Relaxed structures: Ba2IrO3

Films of Ba2IrO3 with (010) faces were cut to different thicknesses. Each has the bulk's composition, and bare surfaces. Indices refer to the conventional cell of the ordered crystal (Immm). The in-plane lattice was held at the bulk's, and all atoms relaxed.

Ba2IrO3 (Immm), relaxed in r2SCAN+D3(BJ):
{"group": "Immm", "cell": {"a": 3.877, "b": 3.996, "c": 13.366}, "sites": [["Ba", "4i", 0, 0, 0.3534], ["Ir", "2a", 0, 0, 0], ["O", "2b", 0, 0.5, 0.5], ["O", "4i", 0, 0, 0.156]]}

The (010) surface of Ba2IrO3 (Immm), 4.0 Å film, relaxed in r2SCAN:
12
Lattice="13.4085 0 0 0 3.8848 0 0 0 14.9893" pbc="T T F"
Ba 2.337 1.942 6.199
Ba 11.071 1.942 6.199
O 4.637 1.942 7.333
O 8.772 1.942 7.333
O 6.704 0 7.447
Ir 0 0 7.523
O 0 1.942 7.542
Ir 6.704 1.942 7.466
O 2.068 0 7.656
O 11.341 0 7.656
Ba 4.367 0 8.79
Ba 9.041 0 8.79

The (010) surface of Ba2IrO3 (Immm), 4.0 Å film, relaxed in PBEsol:
12
Lattice="13.2552 0 0 0 3.8536 0 0 0 14.9893" pbc="T T F"
Ba 2.292 1.927 6.223
Ba 10.964 1.927 6.223
O 4.577 1.927 7.305
O 8.678 1.927 7.305
O 6.628 0 7.405
Ir 6.628 1.927 7.44
Ir 0 0 7.549
O 0 1.927 7.584
O 2.051 0 7.685
O 11.204 0 7.685
Ba 4.336 0 8.766
Ba 8.919 0 8.766

The (010) surface of Ba2IrO3 (Immm), 4.0 Å film, relaxed in r2SCAN+D3(BJ):
12
Lattice="13.3665 0 0 0 3.8772 0 0 0 14.9893" pbc="T T F"
Ba 2.334 1.939 6.192
Ba 11.033 1.939 6.192
O 4.618 1.939 7.334
O 8.748 1.939 7.334
O 6.683 0 7.445
Ir 0 0 7.524
O 0 1.939 7.544
Ir 6.683 1.939 7.465
O 2.065 0 7.655
O 11.302 0 7.655
Ba 4.35 0 8.797
Ba 9.017 0 8.797

The (010) surface of Ba2IrO3 (Immm), 6.0 Å film, relaxed in r2SCAN:
18
Lattice="13.4085 0 0 0 3.8848 0 0 0 16.9787" pbc="T T F"
O 6.704 0 6.439
Ir 6.704 1.942 6.471
Ba 2.263 1.942 6.602
O 4.617 1.942 6.61
O 8.791 1.942 6.61
Ba 11.145 1.942 6.602
Ir 0 0 8.489
O 2.118 0 8.489
Ba 4.914 0 8.489
Ba 8.494 0 8.489
O 11.291 0 8.489
O 0 1.942 8.489
Ba 2.263 1.942 10.377
O 4.617 1.942 10.369
O 8.791 1.942 10.369
Ba 11.145 1.942 10.377
O 6.704 0 10.54
Ir 6.704 1.942 10.508

The (010) surface of Ba2IrO3 (Immm), 6.0 Å film, relaxed in PBEsol:
18
Lattice="13.2552 0 0 0 3.8536 0 0 0 16.9787" pbc="T T F"
O 6.628 0 6.452
Ir 6.628 1.927 6.498
Ba 2.226 1.927 6.621
O 4.561 1.927 6.617
O 8.694 1.927 6.617
Ba 11.029 1.927 6.621
Ir 0 0 8.489
O 2.094 0 8.489
Ba 4.852 0 8.489
Ba 8.403 0 8.489
O 11.161 0 8.489
O 0 1.927 8.489
Ba 2.226 1.927 10.358
O 4.561 1.927 10.361
O 8.694 1.927 10.361
Ba 11.029 1.927 10.358
O 6.628 0 10.527
Ir 6.628 1.927 10.481

The (010) surface of Ba2IrO3 (Immm), 6.0 Å film, relaxed in r2SCAN+D3(BJ):
18
Lattice="13.3665 0 0 0 3.8772 0 0 0 16.9787" pbc="T T F"
O 6.683 0 6.438
Ir 6.683 1.939 6.471
Ba 2.249 1.939 6.6
O 4.599 1.939 6.609
O 8.767 1.939 6.609
Ba 11.117 1.939 6.6
Ir 0 0 8.489
O 2.114 0 8.489
Ba 4.896 0 8.489
Ba 8.471 0 8.489
O 11.252 0 8.489
O 0 1.939 8.489
Ba 2.249 1.939 10.379
O 4.599 1.939 10.37
O 8.767 1.939 10.37
Ba 11.117 1.939 10.379
O 6.683 0 10.541
Ir 6.683 1.939 10.508

The (010) surface of Ba2IrO3 (Immm), 8.0 Å film, relaxed in r2SCAN+D3(BJ):
24
Lattice="13.3665 0 0 0 3.8772 0 0 0 18.968" pbc="T T F"
Ba 2.3 1.939 6.41
Ba 11.067 1.939 6.41
O 6.683 0 6.852
Ir 6.683 1.939 6.899
O 4.628 1.939 6.968
O 8.738 1.939 6.968
Ir 0 0 7.968
O 0 1.939 8.039
O 2.096 0 8.059
O 11.27 0 8.059
Ba 4.785 0 8.702
Ba 8.581 0 8.702
Ba 1.898 1.939 10.266
Ba 11.469 1.939 10.266
O 6.683 0 10.929
O 4.587 1.939 10.909
O 8.779 1.939 10.909
Ir 6.683 1.939 11
O 2.055 0 12
O 11.311 0 12
Ir 0 0 12.069
O 0 1.939 12.116
Ba 4.384 0 12.558
Ba 8.983 0 12.558
